Computed properties of BeCd3Te3S (Cm)

BeCd3Te3S was built from MgCd3Te4 (I-42m) by replacing 25% of the Te by S in an ordered pattern, then replacing Mg by Be.

How was it computed?
Our DFT code relaxed the cell in r2SCAN, with our DFT code's soft PAW datasets, plane waves to 500 eV, Gaussian smearing of 0.02 eV. That geometry also served for the hybrid HSE06 (VASP). A copy was also relaxed with PBEsol (our DFT code).

Computing times, on virtual CPUs of a shared AMD EPYC server
Method | k-points | One run
r2SCAN (our DFT code) | 6×6×6 | 2.8 min on 1 CPU
PBEsol (our DFT code) | 6×6×6 | 97 s on 1 CPU
MS1 (VASP) | 6×6×6 | not given
r2SCAN+D3(BJ)-ATM (our DFT code) | 6×6×6 | 1.8 min on 1 CPU
B1WC (VASP) | 3×3×3 | not given
HSE06 (VASP) | 3×3×3 | not given
One run is the wall time to compute the 8-atom cell from scratch, at fixed geometry with those k-points, plus any analysis of its bands, orbitals and charges, which differs between methods.

Spin-orbit coupling is left out of the properties listed below, though the crystal holds Te. The formation energy's elemental references include the S8 molecule.

Where are the atoms?
The crystal is monoclinic (Cm). Its primitive cell in fractional coordinates:
a, b, c = 7.55, 7.397, 7.505 Å; α, β, γ = 131.1°, 131.62°, 70.91°
Be 0.986 0.0368 0
Cd 0.5205 0.4847 0
Cd 0.2298 0.7178 0.4642
Cd 0.7656 0.2536 0.5358
S 0.8883 0.3365 0
Te 0.6632 0.665 0.5543
Te 0.3376 0.8948 0
Te 0.1089 0.1107 0.4457

Be has 1 S at 2.09 and 3 Te at 2.48 to 2.51 Å; Cd has 1 S at 2.58 to 2.63 and 3 Te at 2.81 to 2.89 Å.

What does the calculation predict?
Band gap (eV): r2SCAN gives 1.47, HSE06 gives 1.84, PBEsol gives 1.00
Formation energy (eV/atom): r2SCAN gives −0.598, PBEsol gives −0.436
Volume per atom (Å³): r2SCAN gives 28.95, PBEsol gives 28.07
Mean static permittivity: r2SCAN gives 10.6
Bulk modulus (GPa): PBEsol gives 50
Harmonic-mean electron mass (m_e): r2SCAN gives 0.141, PBEsol gives 0.110

In r2SCAN the gap is direct; the valence edge is mainly Te p; the conduction edge is mainly Cd s and Te s.

What is known of its stability?
At 0 K, r2SCAN finds no imaginary vibration at the zone centre.